Relaxed structures: Ge3Si

In Ge3Si, one Ge atom in 21 (next to 4 Ge) was replaced by Al, Sb or Bi. All runs used one cell of 28 atoms, in which the atoms and the lattice relaxed.

Al substituting for Ge (next to 4 Ge) in Ge3Si (R3m), 1 in 21, relaxed in r2SCAN (VASP):
{"group": "R3", "cell": {"a": 10.478, "c": 19.542}, "sites": [["Al", "3a", 0, 0, 0.0017], ["Ge", "3a", 0, 0, 0.1272], ["Ge", "3a", 0, 0, 0.6229], ["Ge", "9b", 0.0467, 0.2391, 0.29], ["Ge", "9b", 0.0483, 0.2382, 0.7935], ["Ge", "9b", 0.0491, 0.2382, 0.6674], ["Ge", "9b", 0.1415, 0.7132, 0.9996], ["Ge", "9b", 0.1434, 0.7144, 0.6225], ["Ge", "9b", 0.1435, 0.7156, 0.1255], ["Si", "3a", 0, 0, 0.4996], ["Si", "9b", 0.0472, 0.237, 0.1675], ["Si", "9b", 0.1417, 0.7152, 0.5002]]}

Al substituting for Ge (next to 4 Ge) in Ge3Si (R3m), 1 in 21, relaxed in PBE (GPAW):
{"group": "R3", "cell": {"a": 10.618, "c": 19.814}, "sites": [["Al", "3a", 0, 0, 0.9982], ["Ge", "3a", 0, 0, 0.3773], ["Ge", "3a", 0, 0, 0.8729], ["Ge", "9b", 0.0465, 0.8079, 0.6671], ["Ge", "9b", 0.0477, 0.8107, 0.0443], ["Ge", "9b", 0.0489, 0.8101, 0.541], ["Ge", "9b", 0.141, 0.4276, 0.3767], ["Ge", "9b", 0.1434, 0.4284, 0.8731], ["Ge", "9b", 0.1443, 0.4284, 0.9993], ["Si", "3a", 0, 0, 0.5004], ["Si", "9b", 0.0485, 0.8084, 0.1664], ["Si", "9b", 0.1436, 0.4297, 0.4991]]}

Sb substituting for Ge (next to 4 Ge) in Ge3Si (R3m), 1 in 21, relaxed in r2SCAN (VASP):
{"group": "R3", "cell": {"a": 10.543, "c": 19.571}, "sites": [["Ge", "3a", 0, 0, 0.377], ["Ge", "3a", 0, 0, 0.8646], ["Ge", "9b", 0.0459, 0.8115, 0.6667], ["Ge", "9b", 0.0476, 0.8103, 0.5406], ["Ge", "9b", 0.0518, 0.7966, 0.0463], ["Ge", "9b", 0.1414, 0.4283, 0.3768], ["Ge", "9b", 0.1427, 0.432, 0.999], ["Ge", "9b", 0.1433, 0.4283, 0.8728], ["Sb", "3a", 0, 0, 0.0001], ["Si", "3a", 0, 0, 0.5], ["Si", "9b", 0.0484, 0.809, 0.1682], ["Si", "9b", 0.1407, 0.4253, 0.499]]}

Sb substituting for Ge (next to 4 Ge) in Ge3Si (R3m), 1 in 21, relaxed in PBE (GPAW):
{"group": "R3", "cell": {"a": 10.733, "c": 19.88}, "sites": [["Ge", "3a", 0, 0, 0.135], ["Ge", "3a", 0, 0, 0.6229], ["Ge", "9b", 0.0438, 0.2347, 0.6675], ["Ge", "9b", 0.0465, 0.2382, 0.2898], ["Ge", "9b", 0.0483, 0.2384, 0.7939], ["Ge", "9b", 0.1303, 0.7181, 0.6205], ["Ge", "9b", 0.1435, 0.7141, 0.1264], ["Ge", "9b", 0.1449, 0.7126, 0.0001], ["Sb", "3a", 0, 0, 0.9997], ["Si", "3a", 0, 0, 0.5], ["Si", "9b", 0.0487, 0.2413, 0.1675], ["Si", "9b", 0.1425, 0.715, 0.4984]]}

Bi substituting for Ge (next to 4 Ge) in Ge3Si (R3m), 1 in 21, relaxed in r2SCAN (GPAW) (doubtful):
{"group": "R3", "cell": {"a": 10.585, "c": 19.734}, "sites": [["Bi", "3a", 0, 0, 0.9998], ["Ge", "3a", 0, 0, 0.3769], ["Ge", "3a", 0, 0, 0.8614], ["Ge", "9b", 0.0442, 0.811, 0.6672], ["Ge", "9b", 0.0479, 0.8106, 0.5415], ["Ge", "9b", 0.0534, 0.7921, 0.0474], ["Ge", "9b", 0.1398, 0.4282, 0.3764], ["Ge", "9b", 0.143, 0.4331, 0.9987], ["Ge", "9b", 0.1436, 0.428, 0.873], ["Si", "3a", 0, 0, 0.5], ["Si", "9b", 0.0491, 0.8084, 0.1683], ["Si", "9b", 0.1404, 0.4248, 0.4981]]}

Bi substituting for Ge (next to 4 Ge) in Ge3Si (R3m), 1 in 21, relaxed in PBE (GPAW):
{"group": "R3", "cell": {"a": 10.757, "c": 19.935}, "sites": [["Bi", "3a", 0, 0, 0.0001], ["Ge", "3a", 0, 0, 0.3771], ["Ge", "3a", 0, 0, 0.8615], ["Ge", "9b", 0.0442, 0.8112, 0.6671], ["Ge", "9b", 0.0477, 0.8106, 0.5409], ["Ge", "9b", 0.0532, 0.7924, 0.0472], ["Ge", "9b", 0.14, 0.4283, 0.3766], ["Ge", "9b", 0.143, 0.4332, 0.9989], ["Ge", "9b", 0.1436, 0.4281, 0.8726], ["Si", "3a", 0, 0, 0.5002], ["Si", "9b", 0.0491, 0.8085, 0.1685], ["Si", "9b", 0.1405, 0.4248, 0.4986]]}
